Monoclinic Y2SiC2N6 from first principles

This crystal was derived from Y2C3N6 (C2/m) by replacing 33.3% of the C by Si in an ordered pattern.

The geometry is from r2SCAN (our DFT code, 500 eV cutoff) under symmetry constraints. Single-point runs followed with the hybrid HSE06 (VASP). Values from PBEsol (our DFT code) follow a separate relaxation.

Computing times, on virtual CPUs of a shared AMD EPYC server
Method | k-points | One run
r2SCAN (our DFT code) | 6×5×6 | 48 s on 1 CPU
PBEsol (our DFT code) | 6×5×6 | 30 s on 1 CPU
r2SCAN (our DFT code, second run) | 6×5×6 | 33 s on 1 CPU
PBE0 (VASP) | 4×3×4 | not given
HSE06 (VASP) | 4×3×4 | not given
One run is the wall time to compute the 11-atom cell from scratch, at fixed geometry with those k-points, plus any analysis of its bands, orbitals and charges, which differs between methods.

A machine-learned potential finds that this structure, once disturbed, distorts and gains at least 136 meV per atom. The formation energy's elemental references include diamond-cubic C.

Band gap (eV): r2SCAN gives 2.80, HSE06 gives 3.61, PBEsol gives 2.12
Formation energy (eV/atom): r2SCAN gives −0.797, PBEsol gives −0.693
Volume per atom (Å³): r2SCAN gives 13.34, PBEsol gives 12.97
Harmonic-mean electron mass (m_e): r2SCAN gives 1.121, PBEsol gives 1.007
Harmonic-mean hole mass (m_e): PBEsol gives 1.28
Long-wavelength refractive index: r2SCAN gives 2.15, PBEsol gives 2.27

In r2SCAN the gap is indirect; the valence edge is mainly N p; the conduction edge is mainly Y d.

At 0 K, r2SCAN finds it unstable, with imaginary vibration at the zone centre (down to 159i cm⁻¹).

The crystal is monoclinic (C2/m). Its primitive cell in POSCAR format:
Y2SiC2N6
1.0
0 3.7066 0
-0.4373 0 5.5711
7.0968 -1.8533 0.0854
Si C N Y
1 2 6 2
Direct
0 0 0
0.3288 0.8853 0.6576
0.6712 0.1147 0.3424
0.0179 0.2807 0.0357
0.9821 0.7193 0.9643
0.3074 0.6663 0.6147
0.6926 0.3337 0.3853
0.3515 0.0995 0.703
0.6485 0.9005 0.297
0.1316 0.5745 0.2632
0.8684 0.4255 0.7368